Monoclinic Co3NiSe4S4 from first principles

This crystal was modelled from Co3NiSe8 (C2/m) by replacing 50% of the Se by S in an ordered pattern.

How was it computed?
We optimised the atoms and lattice with plane-wave r2SCAN+rVV10 in our DFT code, keeping the symmetry. We then ran the hybrid HSE06 (our DFT code) on the result. For comparison we relaxed it with rVV10 (our DFT code).

Computing times, on virtual CPUs of a shared AMD EPYC server
Method | k-points | One run
r2SCAN+rVV10 (our DFT code) | 6×6×6 | 63 s on 2 CPUs
r2SCAN+rVV10 (VASP) | 6×6×6 | not given
rVV10 (our DFT code) | 6×6×6 | 93 s on 1 CPU
TM (VASP) | 6×6×6 | not given
r2SCAN (our DFT code) | 6×6×6 | 67 s on 1 CPU
HSE06 (our DFT code) | 6×6×6 | 71 s on 8 CPUs
PBEsol+DMFT (w2dynamics) | 6×6×6 | not given
One run is the wall time to compute the 12-atom cell from scratch, at fixed geometry with those k-points, plus any analysis of its bands, orbitals and charges, which differs between methods. DMFT's k-points and times are for primitive cells, which can have fewer atoms, and one run covers its bands and all the iterations of its loop.

The properties listed below are for a state with no moment on Co or Ni. The formation energy's elemental references include the S8 molecule. HSE06 tends to make a metal's bands too wide and its moments too large, so a GGA is often nearer to measurement. The density of states is a broadened average over interpolated bands, and can be 20% or more from the value at the Fermi level itself.

Where are the atoms?
{"space_group": "C2/m (No. 12)", "abc_angstrom": [9.868, 6.756, 7.611], "angles": [90, 128.97, 90], "sites": [["Co", "2b", 0, 0.5, 0], ["Co", "4f", 0.25, 0.25, 0.5], ["Ni", "2a", 0, 0, 0], ["Se", "4i", 0.039, 0, 0.3455], ["Se", "4i", 0.5375, 0, 0.3398], ["S", "8j", 0.1925, 0.2513, 0.1667]]}

What does the calculation predict?
Property | Method and value
Formation energy (eV/atom) | r2SCAN+rVV10 gives −0.396, rVV10 gives −0.357
Volume per atom (Å³) | r2SCAN+rVV10 gives 16.44, rVV10 gives 17.36
Density of states within 0.4 eV of E_F (states/eV per atom) | r2SCAN+rVV10 gives 0.53, HSE06 gives 0.34, rVV10 gives 0.69

It has no band gap in r2SCAN+rVV10, and the states at the Fermi level are mainly Se p and Co d. It has none in HSE06 either. Dynamical mean-field theory (PBEsol+DMFT in w2dynamics; U = 7.3 eV and J = 0.88 eV on Co d; U = 8.5 eV and J = 0.93 eV on Ni d; a static U of 3 eV on S p and 3 eV on Se p) describes the paramagnet at 600 K. Such results depend on U and J, and some true Mott insulators stay metals. The paramagnet is a Fermi liquid. It has a mass enhancement of 1.1 and no large unscreened d moment.